Relaxed structures: GeSi5C5Sn

In GeSi5C5Sn, one Sn atom in 4 was replaced by P, Sb or Bi. All runs used one cell of 48 atoms, in which the atoms and the lattice relaxed.

GeSi5C5Sn (Pm), relaxed in r2SCAN:
{"group": "Pm", "cell": {"a": 5.803, "b": 3.259, "c": 8.035, "beta": 90.52}, "sites": [["C", "1a", 0.6989, 0, 0.6716], ["C", "1a", 0.9857, 0, 0.0058], ["C", "1b", 0.1275, 0.5, 0.6988], ["C", "1b", 0.5136, 0.5, 0.9775], ["C", "1b", 0.8352, 0.5, 0.3339], ["Ge", "1a", 0.3309, 0, 0.3147], ["Si", "1a", 0.678, 0, 0.9058], ["Si", "1a", 0.9609, 0, 0.242], ["Si", "1b", 0.1514, 0.5, 0.9305], ["Si", "1b", 0.5504, 0.5, 0.2143], ["Si", "1b", 0.8354, 0.5, 0.5876], ["Sn", "1a", 0.3322, 0, 0.6177]]}

GeSi5C5Sn (Pm), relaxed in PBEsol:
{"group": "Pm", "cell": {"a": 5.806, "b": 3.233, "c": 8.032, "beta": 90.61}, "sites": [["C", "1a", 0.6991, 0, 0.6711], ["C", "1a", 0.9858, 0, 0.0059], ["C", "1b", 0.1267, 0.5, 0.6995], ["C", "1b", 0.5123, 0.5, 0.9758], ["C", "1b", 0.8353, 0.5, 0.3353], ["Ge", "1a", 0.3284, 0, 0.3154], ["Si", "1a", 0.6787, 0, 0.9054], ["Si", "1a", 0.9578, 0, 0.2414], ["Si", "1b", 0.1523, 0.5, 0.9319], ["Si", "1b", 0.5547, 0.5, 0.2115], ["Si", "1b", 0.8357, 0.5, 0.5872], ["Sn", "1a", 0.3331, 0, 0.6195]]}

P substituting for Sn in GeSi5C5Sn (Pm), 1 in 4, relaxed in r2SCAN:
48
Lattice="-5.7269 6.488 0.0068 -5.7269 -6.488 0.0068 5.7169 0 7.9836" pbc="T T T"
C -5.788 -3.214 0.022
C -0.07 0 0.041
C -5.788 3.214 0.022
C -5.792 0 0.053
Si -2.575 -1.622 1.72
Si -2.575 1.622 1.72
Si -8.338 -1.581 1.755
Si -8.338 1.581 1.755
Si -5.964 -3.228 1.926
Si -5.968 0 1.947
Si -0.223 0 1.941
Si -5.964 3.228 1.926
Ge -3.841 -3.242 2.507
Ge -3.839 0 2.519
Ge -3.841 3.242 2.507
C -6.692 -1.62 2.683
C -0.938 -1.623 2.659
Ge 1.866 0 2.731
C -6.692 1.62 2.683
C -0.938 1.623 2.659
Si -1.004 -4.846 4.674
Si -0.905 -1.58 4.661
Si -0.905 1.58 4.661
Si -1.004 4.846 4.674
Sn -3.82 -3.25 4.927
Sn -3.832 0 4.936
Sn -3.82 3.25 4.927
P 1.868 0 4.978
C 3.744 0 5.334
C -1.696 -3.19 5.369
C -1.713 0 5.367
C -1.696 3.19 5.369
C 0.889 -1.438 5.519
C 0.889 1.438 5.519
C -5.047 -1.622 5.583
C -5.047 1.622 5.583
Si -1.852 -3.218 7.249
Si -1.853 0 7.247
Si -1.852 3.218 7.249
Si 3.829 0 7.251
Si 0.861 -4.861 7.433
Si 0.919 -1.584 7.435
Si 0.919 1.584 7.435
Si 0.861 4.861 7.433
C -2.823 -1.598 7.831
C 2.933 -1.631 7.811
C -2.823 1.598 7.831
C 2.933 1.631 7.811

P substituting for Sn in GeSi5C5Sn (Pm), 1 in 4, relaxed in PBEsol:
48
Lattice="-5.739 6.4153 0.0173 -5.739 -6.4153 0.0173 5.7145 0 7.9796" pbc="T T T"
C -5.8 -3.177 0.034
C -0.07 0 0.041
C -5.8 3.177 0.034
C -5.805 0 0.065
Si -2.553 -1.605 1.701
Si -8.33 -1.548 1.737
Si -8.33 1.548 1.737
Si -2.553 1.605 1.701
Si -5.998 -3.189 1.931
Si -6.004 0 1.95
Si -0.242 0 1.933
Si -5.998 3.189 1.931
Ge -3.867 -3.211 2.523
Ge -3.869 0 2.535
Ge -3.867 3.211 2.523
C -6.712 -1.601 2.709
C -0.942 -1.607 2.674
Ge 1.846 0 2.748
C -6.712 1.601 2.709
C -0.942 1.607 2.674
Si -1.019 -4.8 4.68
Si -0.908 -1.566 4.668
Si -0.908 1.566 4.668
Si -1.019 4.8 4.68
Sn -3.83 -3.212 4.954
Sn -3.838 0 4.961
P 1.866 0 5.007
Sn -3.83 3.212 4.954
C 3.736 0 5.329
C -1.708 -3.157 5.375
C -1.722 0 5.372
C -1.708 3.157 5.375
C 0.876 -1.424 5.533
C 0.876 1.424 5.533
C -5.076 -1.603 5.6
C -5.076 1.603 5.6
Si 3.83 0 7.247
Si -1.864 -3.183 7.257
Si -1.863 0 7.252
Si -1.864 3.183 7.257
Si 0.85 -4.805 7.445
Si 0.85 4.805 7.445
Si 0.91 -1.567 7.45
Si 0.91 1.567 7.45
C -2.851 -1.583 7.823
C 2.92 -1.615 7.801
C -2.851 1.583 7.823
C 2.92 1.615 7.801

Sb substituting for Sn in GeSi5C5Sn (Pm), 1 in 4, relaxed in r2SCAN:
48
Lattice="-5.79 6.5435 0.0165 -5.79 -6.5435 0.0165 5.7661 0 7.999" pbc="T T T"
C -0.082 0 0.048
C -5.868 -3.266 0.056
C -5.867 0 0.063
C -5.868 3.266 0.056
Si -2.621 -1.637 1.732
Si -2.621 1.637 1.732
Si -8.397 -1.653 1.753
Si -8.397 1.653 1.753
Si -0.26 0 1.946
Si -6.026 -3.272 1.957
Si -6.022 0 1.963
Si -6.026 3.272 1.957
Ge -3.885 -3.27 2.528
Ge -9.678 0 2.502
Ge -3.879 0 2.529
Ge -3.885 3.27 2.528
C -6.75 -1.636 2.702
C -0.965 -1.637 2.68
C -6.75 1.636 2.702
C -0.965 1.637 2.68
Si -0.965 -4.889 4.702
Si -0.975 -1.628 4.698
Si -0.975 1.628 4.698
Si -0.965 4.889 4.702
Sb 1.901 0 4.918
Sn -3.873 -3.251 4.957
Sn -3.883 0 4.96
Sn -3.873 3.251 4.957
C -1.749 -3.259 5.39
C -7.572 0 5.404
C -1.754 0 5.388
C -1.749 3.259 5.39
C -5.078 -1.633 5.619
C 0.745 -1.62 5.589
C -5.078 1.633 5.619
C 0.745 1.62 5.589
Si -1.885 -3.266 7.273
Si -1.885 0 7.273
Si 3.895 0 7.274
Si -1.885 3.266 7.273
Si 0.856 -4.905 7.465
Si 0.87 -1.631 7.478
Si 0.87 1.631 7.478
Si 0.856 4.905 7.465
C -2.842 -1.632 7.847
C 2.949 -1.638 7.824
C -2.842 1.632 7.847
C 2.949 1.638 7.824

Sb substituting for Sn in GeSi5C5Sn (Pm), 1 in 4, relaxed in PBEsol:
48
Lattice="-5.8052 6.4722 0.0268 -5.8052 -6.4722 0.0268 5.767 0 7.986" pbc="T T T"
C -0.082 0 0.05
C -5.883 -3.231 0.068
C -5.885 0 0.075
C -5.883 3.231 0.068
Si -8.392 -1.645 1.741
Si -2.597 -1.618 1.707
Si -8.392 1.645 1.741
Si -2.597 1.618 1.707
Si -0.283 0 1.94
Si -6.064 -3.236 1.96
Si -6.062 0 1.967
Si -6.064 3.236 1.96
Ge -3.919 -3.228 2.544
Ge -9.721 0 2.513
Ge -3.912 0 2.541
Ge -3.919 3.228 2.544
C -6.772 -1.618 2.724
C -0.97 -1.62 2.692
C -6.772 1.618 2.724
C -0.97 1.62 2.692
Si -0.975 -4.838 4.702
Si -0.984 -1.611 4.699
Si -0.984 1.611 4.699
Si -0.975 4.838 4.702
Sb 1.905 0 4.921
Sn -3.884 -3.218 4.982
Sn -3.894 0 4.982
Sn -3.884 3.218 4.982
C -1.761 -3.225 5.389
C -7.599 0 5.413
C -1.768 0 5.387
C -1.761 3.225 5.389
C -5.107 -1.615 5.634
C 0.729 -1.602 5.594
C -5.107 1.615 5.634
C 0.729 1.602 5.594
Si -1.896 -3.232 7.271
Si -1.898 0 7.271
Si 3.899 0 7.26
Si -1.896 3.232 7.271
Si 0.848 -4.852 7.473
Si 0.86 -1.612 7.486
Si 0.86 1.612 7.486
Si 0.848 4.852 7.473
C -2.87 -1.615 7.835
C 2.936 -1.62 7.8
C -2.87 1.615 7.835
C 2.936 1.62 7.8

Bi substituting for Sn in GeSi5C5Sn (Pm), 1 in 4, relaxed in r2SCAN:
48
Lattice="-5.8148 6.5578 0.0182 -5.8148 -6.5578 0.0182 5.7883 0 8.0042" pbc="T T T"
C -5.897 -3.28 0.067
C -5.896 0 0.065
C -0.088 0 0.052
C -5.897 3.28 0.067
Si -2.638 -1.642 1.736
Si -2.638 1.642 1.736
Si -8.418 -1.674 1.752
Si -8.418 1.674 1.752
Si -0.278 0 1.949
Si -6.047 -3.285 1.967
Si -6.044 0 1.966
Si -6.047 3.285 1.967
Ge -9.719 0 2.396
Ge -3.9 -3.281 2.54
Ge -3.896 0 2.531
Ge -3.9 3.281 2.54
C -6.773 -1.64 2.707
C -0.976 -1.642 2.687
C -6.773 1.64 2.707
C -0.976 1.642 2.687
Si -0.951 -4.901 4.711
Si -0.998 -1.641 4.709
Si -0.998 1.641 4.709
Si -0.951 4.901 4.711
Bi 1.91 0 4.876
Sn -3.893 -3.258 4.972
Sn -3.901 0 4.968
Sn -3.893 3.258 4.972
C -1.764 -3.281 5.395
C -7.522 0 5.422
C -1.77 0 5.394
C -1.764 3.281 5.395
C 0.693 -1.676 5.612
C -5.089 -1.636 5.629
C -5.089 1.636 5.629
C 0.693 1.676 5.612
Si -1.894 -3.281 7.279
Si -1.894 0 7.279
Si 3.918 0 7.277
Si -1.894 3.281 7.279
Si 0.857 -4.916 7.473
Si 0.857 -1.641 7.488
Si 0.857 1.641 7.488
Si 0.857 4.916 7.473
C 2.959 -1.64 7.829
C 2.959 1.64 7.829
C -2.845 -1.643 7.851
C -2.845 1.643 7.851

Bi substituting for Sn in GeSi5C5Sn (Pm), 1 in 4, relaxed in PBEsol:
48
Lattice="-5.8279 6.4872 0.0284 -5.8279 -6.4872 0.0284 5.7874 0 7.9909" pbc="T T T"
C -5.91 -3.245 0.078
C -5.911 0 0.079
C -0.09 0 0.053
C -5.91 3.245 0.078
Si -8.41 -1.673 1.74
Si -2.613 -1.623 1.71
Si -2.613 1.623 1.71
Si -8.41 1.673 1.74
Si -0.304 0 1.944
Si -6.085 -3.249 1.97
Si -6.081 0 1.972
Si -6.085 3.249 1.97
Ge -9.759 0 2.394
Ge -3.926 0 2.545
Ge -3.935 -3.237 2.555
Ge -3.935 3.237 2.555
C -6.792 -1.623 2.729
C -0.98 -1.625 2.7
C -6.792 1.623 2.729
C -0.98 1.625 2.7
Si -0.961 -4.849 4.711
Si -1.007 -1.623 4.71
Si -1.007 1.623 4.71
Si -0.961 4.849 4.711
Bi 1.914 0 4.866
Sn -3.903 -3.225 4.997
Sn -3.911 0 4.991
Sn -3.903 3.225 4.997
C -1.776 -3.247 5.394
C -7.549 0 5.43
C -1.783 0 5.394
C -1.776 3.247 5.394
C 0.68 -1.654 5.617
C -5.116 -1.619 5.645
C -5.116 1.619 5.645
C 0.68 1.654 5.617
Si -1.903 -3.246 7.277
Si -1.905 0 7.279
Si 3.918 0 7.262
Si -1.903 3.246 7.277
Si 0.848 -4.864 7.484
Si 0.848 -1.622 7.496
Si 0.848 1.622 7.496
Si 0.848 4.864 7.484
C -2.871 -1.626 7.839
C 2.945 -1.622 7.805
C -2.871 1.626 7.839
C 2.945 1.622 7.805
